Relaxed structures: MgY5Sc4

Films of MgY5Sc4 with (110) faces were cut to different thicknesses. Each has the bulk's composition, and bare surfaces. The in-plane lattice was held at the bulk's, and all atoms relaxed.

The (110) surface of MgY5Sc4 (P4/mmm), 4.9 Å film, relaxed in PBEsol:
20
Lattice="22.8462 0 0 0 4.8703 0 0 0 15.4352" pbc="T T F"
Y 0 2.435 6.469
Y 4.604 2.435 6.468
Y 9.167 2.435 6.499
Y 13.679 2.435 6.499
Y 18.242 2.435 6.468
Mg 11.423 0 6.687
Sc 2.292 0 6.801
Sc 6.896 0 6.805
Sc 15.95 0 6.805
Sc 20.554 0 6.801
Sc 2.292 2.435 8.634
Sc 6.896 2.435 8.631
Sc 15.95 2.435 8.631
Sc 20.554 2.435 8.634
Mg 11.423 2.435 8.748
Y 9.167 0 8.936
Y 13.679 0 8.936
Y 0 0 8.967
Y 4.604 0 8.968
Y 18.242 0 8.968

The (110) surface of MgY5Sc4 (P4/mmm), 7.3 Å film, relaxed in PBEsol:
30
Lattice="22.8462 0 0 0 4.8703 0 0 0 17.8703" pbc="T T F"
Y 0 2.435 6.527
Y 4.627 2.435 6.523
Y 9.222 2.435 6.511
Y 13.624 2.435 6.511
Y 18.219 2.435 6.523
Mg 11.423 0 6.58
Sc 6.937 0 6.848
Sc 15.91 0 6.848
Sc 2.334 0 6.872
Sc 20.513 0 6.872
Y 0 0 8.935
Y 4.646 0 8.935
Y 9.201 0 8.935
Y 13.645 0 8.935
Y 18.2 0 8.935
Sc 2.322 2.435 8.935
Sc 6.991 2.435 8.935
Mg 11.423 2.435 8.935
Sc 15.855 2.435 8.935
Sc 20.524 2.435 8.935
Sc 2.334 0 10.999
Sc 6.937 0 11.023
Sc 15.91 0 11.023
Sc 20.513 0 10.999
Mg 11.423 0 11.29
Y 0 2.435 11.343
Y 4.627 2.435 11.347
Y 18.219 2.435 11.347
Y 9.222 2.435 11.359
Y 13.624 2.435 11.359

The (110) surface of MgY5Sc4 (P4/mmm), 9.7 Å film, relaxed in PBEsol:
40
Lattice="22.8462 0 0 0 4.8703 0 0 0 20.3055" pbc="T T F"
Y 9.223 2.435 6.506
Y 13.623 2.435 6.506
Mg 11.423 0 6.562
Y 0 2.435 6.628
Y 4.636 2.435 6.614
Y 18.21 2.435 6.614
Sc 6.928 0 6.737
Sc 15.918 0 6.737
Sc 2.325 0 6.805
Sc 20.521 0 6.805
Y 0 0 8.942
Y 4.661 0 8.938
Y 9.194 0 8.915
Y 13.652 0 8.915
Y 18.185 0 8.938
Sc 2.331 2.435 8.918
Sc 6.969 2.435 8.864
Mg 11.423 2.435 8.927
Sc 15.877 2.435 8.864
Sc 20.515 2.435 8.918
Sc 2.331 0 11.388
Sc 6.969 0 11.441
Mg 11.423 0 11.379
Sc 15.877 0 11.441
Sc 20.515 0 11.388
Y 0 2.435 11.363
Y 4.661 2.435 11.367
Y 9.194 2.435 11.39
Y 13.652 2.435 11.39
Y 18.185 2.435 11.367
Sc 2.325 2.435 13.5
Sc 20.521 2.435 13.5
Sc 6.928 2.435 13.569
Sc 15.918 2.435 13.569
Y 0 0 13.677
Y 4.636 0 13.691
Y 18.21 0 13.691
Mg 11.423 2.435 13.743
Y 9.223 0 13.8
Y 13.623 0 13.8
